Relaxed structures: CsBi2

In CsBi2, every Cs atom was replaced by Na, K or Rb. Each began in the structure of CsBi2, and the atoms and the lattice relaxed within its symmetry.

CsBi2 (Fd-3m), relaxed in PBE (GPAW):
{"group": "Fd-3m", "origin": 2, "cell": {"a": 9.849}, "sites": [["Bi", "16c", 0, 0, 0], ["Cs", "8b", 0.125, 0.125, 0.625]]}

NaBi2 (Fd-3m), relaxed in PBE (GPAW):
{"group": "Fd-3m", "origin": 2, "cell": {"a": 9.431}, "sites": [["Bi", "16c", 0, 0, 0], ["Na", "8b", 0.125, 0.125, 0.625]]}

KBi2 (Fd-3m), relaxed in r2SCAN (VASP):
{"group": "Fd-3m", "origin": 2, "cell": {"a": 9.542}, "sites": [["Bi", "16c", 0, 0, 0], ["K", "8b", 0.125, 0.125, 0.625]]}

RbBi2 (Fd-3m), held on the lattice of CsBi2, relaxed in PBE (GPAW):
{"group": "Fd-3m", "origin": 2, "cell": {"a": 9.849}, "sites": [["Bi", "16c", 0, 0, 0], ["Rb", "8b", 0.125, 0.125, 0.625]]}
